Relaxed structures: Ag2VAsO6

In Ag2VAsO6, one Ag atom in 8 (3-fold site) was replaced by K, Cd or Pb. All runs used one cell of 40 atoms, in which the atoms and the lattice relaxed.

Ag2VAsO6 (P-1), relaxed in PBEsol:
{"group": "P-1", "cell": {"a": 6.323, "b": 6.405, "c": 7.191, "alpha": 116.32, "beta": 92.63, "gamma": 91.32}, "sites": [["Ag", "2i", 0.3879, 0.0814, 0.1957], ["Ag", "2i", 0.427, 0.6607, 0.384], ["As", "2i", 0.1507, 0.1632, 0.8132], ["O", "2i", 0.0007, 0.6745, 0.2684], ["O", "2i", 0.0019, 0.9085, 0.7301], ["O", "2i", 0.1935, 0.2916, 0.0784], ["O", "2i", 0.2033, 0.5052, 0.5022], ["O", "2i", 0.264, 0.7103, 0.9101], ["O", "2i", 0.3878, 0.1105, 0.701], ["V", "2i", 0.0735, 0.6166, 0.7296]]}

K substituting for Ag (3-fold site) in Ag2VAsO6 (P-1), 1 in 8, relaxed in PBEsol:
40
Lattice="-3.1668 -0.1861 6.4778 6.5082 -6.4963 -0.035 6.3153 6.3101 -0.0881" pbc="T T T"
O 11.202 1.053 0.34
O 4.855 1.095 0.411
O 4.633 4.632 0.548
O 4.699 -1.765 0.562
Ag 6.67 -4.106 1.059
As 8.02 -1.151 1.189
As 1.622 -0.976 1.201
Ag 6.522 2.308 1.201
V 11.194 -0.674 1.604
O 9.346 -0.19 1.647
V 4.786 -0.623 1.715
O 6.679 -0.238 1.714
O 0.261 -0.062 1.671
O 2.935 -0.036 1.71
O 1.655 -2.517 1.942
O 8.061 -2.679 1.951
Ag 3.345 2.5 2.343
Ag 3.426 -3.75 2.511
O 4.908 -5.18 3.171
O 4.733 -1.491 3.163
O 4.816 1.087 3.175
O 4.75 5.01 3.158
Ag 6.083 3.438 3.823
O 7.859 2.192 4.348
O 1.937 2.181 4.425
K 6.407 -2.906 4.45
O 9.372 -0.186 4.601
O 0.307 -0.079 4.619
V 4.829 0.176 4.632
O 2.966 -0.346 4.68
O 6.683 -0.301 4.654
V -1.561 0.409 4.658
As 7.995 0.673 5.114
Ag 2.953 -2.653 5.232
As 1.707 0.69 5.187
Ag 3.37 3.555 5.156
O 5.045 -4.959 5.792
O 4.808 1.311 5.792
O 4.796 -1.554 5.975
O -1.536 -1.331 5.97

Cd substituting for Ag (3-fold site) in Ag2VAsO6 (P-1), 1 in 8, spin-polarized, relaxed in PBEsol:
40
Lattice="-3.1759 -0.2017 6.4962 6.4459 -6.2152 -0.0488 6.4537 6.2248 -0.0476" pbc="T T T"
O 11.244 1.224 0.343
O 4.746 1.112 0.458
O 4.631 4.589 0.482
O 4.837 -1.786 0.694
Ag 6.628 -3.877 1.018
Ag 6.434 2.353 1.147
As 1.648 -1 1.16
As 8.072 -0.985 1.27
V 11.263 -0.469 1.606
O 0.264 -0.095 1.58
O 6.691 -0.11 1.726
O 9.372 -0.002 1.715
O 8.017 3.663 1.795
V 4.837 -0.646 1.863
O 2.968 -0.18 1.855
O 8.1 -2.542 1.956
Ag 3.344 -3.659 2.397
Ag 3.431 2.498 2.429
O 4.874 -5.004 3.012
O 4.856 1.08 3.152
O 4.868 4.92 3.185
O 4.951 -1.515 3.352
Ag 6.223 3.451 3.858
O 7.958 2.268 4.342
O 0.35 -0.08 4.55
V -1.512 0.419 4.58
O 1.671 2.381 4.591
O 6.79 -0.245 4.675
O 9.516 -0.02 4.685
V 4.876 0.285 4.692
O 3 -0.105 4.768
Cd 6.422 -2.555 4.98
Ag 2.935 -2.46 5.144
As 8.082 0.777 5.149
Ag 3.413 3.631 5.129
As 1.623 0.787 5.254
O 5.115 -4.507 5.584
O 4.965 1.48 5.786
O 4.85 -1.399 6.039
O -1.422 -1.295 5.952

Cd substituting for Ag (3-fold site) in Ag2VAsO6 (P-1), 1 in 8, spin-polarized, relaxed in r2SCAN:
40
Lattice="-3.1059 -0.0873 6.4274 6.4981 -6.2907 -0.0651 6.427 6.217 0.1188" pbc="T T T"
O 11.164 1.1 0.439
O 4.619 1.023 0.514
O 4.546 4.526 0.638
O 4.752 -1.902 0.834
Ag 6.594 -3.971 1.093
As 1.647 -0.969 1.184
Ag 6.243 2.407 1.318
As 8.022 -1.03 1.384
O 0.263 -0.073 1.503
V 11.259 -0.568 1.73
O 6.626 -0.125 1.681
Ag 3.233 -3.875 1.881
V 4.799 -0.692 1.909
O 7.9 3.694 1.936
O 2.941 -0.226 2.013
O 9.312 -0.135 1.95
O 7.945 -2.547 2.11
Ag 3.246 2.407 2.32
O 4.931 -5.007 2.932
O 4.894 1.169 3.242
O 4.99 -1.455 3.431
O 4.92 5.003 3.426
Ag 6.501 3.669 4.133
O 0.505 0.075 4.406
O 8.183 2.269 4.395
V -1.415 0.52 4.488
O 6.917 -0.184 4.644
V 4.997 0.379 4.738
O 1.838 2.46 4.681
O 3.125 -0.011 4.915
O 9.647 -0.019 4.872
Ag 3.183 -2.436 5.034
Cd 6.634 -2.495 5.053
Ag 3.648 3.709 5.112
As 8.208 0.793 5.195
As 1.713 0.865 5.262
O 5.301 -4.465 5.466
O 5.161 1.57 5.82
O -1.192 -1.122 5.95
O 5.012 -1.329 6.106

Pb substituting for Ag (3-fold site) in Ag2VAsO6 (P-1), 1 in 8, spin-polarized, relaxed in PBEsol:
40
Lattice="-3.1683 -0.2647 6.3999 6.5512 -6.4001 0.0653 6.3868 6.2454 -0.1316" pbc="T T T"
O 4.823 1.135 0.447
O 11.264 1.087 0.388
O 4.596 4.595 0.396
O 4.731 -1.717 0.557
Ag 6.763 -4.093 1.107
As 1.655 -1.005 1.208
Ag 6.587 2.282 1.163
As 8.082 -1.11 1.286
V 11.296 -0.65 1.613
O 0.254 -0.109 1.591
V 4.814 -0.585 1.718
O 6.709 -0.179 1.666
O 9.412 -0.16 1.728
O 2.953 -0.065 1.777
O 1.685 -2.533 1.969
O 8.046 -2.611 2.127
Ag 3.366 2.483 2.248
Ag 3.422 -3.819 2.459
O 4.808 4.914 3.075
O 4.999 -5.143 3.196
O 4.859 -1.493 3.205
O 4.861 1.093 3.178
Ag 6.187 3.386 3.792
O 7.952 2.111 4.289
Pb 6.394 -2.892 4.435
O 1.899 2.142 4.384
O 0.369 -0.189 4.521
O 6.793 -0.389 4.592
O 9.52 -0.224 4.64
V 4.9 0.15 4.606
V -1.528 0.31 4.575
O 3.051 -0.352 4.724
As 1.714 0.622 5.146
As 8.1 0.611 5.085
Ag 3.395 3.5 5.061
Ag 3.013 -2.693 5.198
O 5.212 -4.928 5.819
O 4.979 1.234 5.82
O -1.449 -1.433 5.899
O 4.908 -1.673 5.983

Pb substituting for Ag (3-fold site) in Ag2VAsO6 (P-1), 1 in 8, spin-polarized, relaxed in r2SCAN:
40
Lattice="-3.1085 -0.1064 6.3503 6.624 -6.5333 -0.0017 6.328 6.2431 0.0543" pbc="T T T"
O 11.224 0.923 0.473
O 4.738 1.063 0.471
O 4.415 4.516 0.594
O 4.689 -1.866 0.722
Ag 6.943 -4.322 1.102
As 1.656 -1.029 1.22
Ag 6.432 2.303 1.34
As 8.024 -1.152 1.394
O 0.257 -0.144 1.515
V 11.268 -0.794 1.682
O 6.65 -0.195 1.666
Ag 3.331 -4.049 1.84
V 4.786 -0.662 1.797
O 9.344 -0.268 1.91
O 2.944 -0.131 1.885
O 1.627 -2.529 1.995
Ag 3.179 2.407 2.022
O 7.906 -2.62 2.235
O 5.11 -5.165 3.08
O 4.894 1.172 3.245
O 4.904 -1.455 3.307
O 4.792 5.039 3.347
Ag 6.422 3.622 4.109
O 0.499 -0.057 4.42
O 8.161 2.126 4.362
O 1.993 2.248 4.392
V -1.45 0.42 4.458
Pb 6.591 -2.818 4.584
O 6.882 -0.294 4.597
V 4.995 0.283 4.667
O 3.152 -0.212 4.844
O 9.599 -0.248 4.777
Ag 3.531 3.622 5.046
As 8.212 0.636 5.136
As 1.782 0.745 5.136
Ag 3.141 -2.602 5.185
O 5.388 -4.969 5.691
O 5.135 1.394 5.845
O -1.273 -1.316 5.902
O 4.996 -1.555 6.065
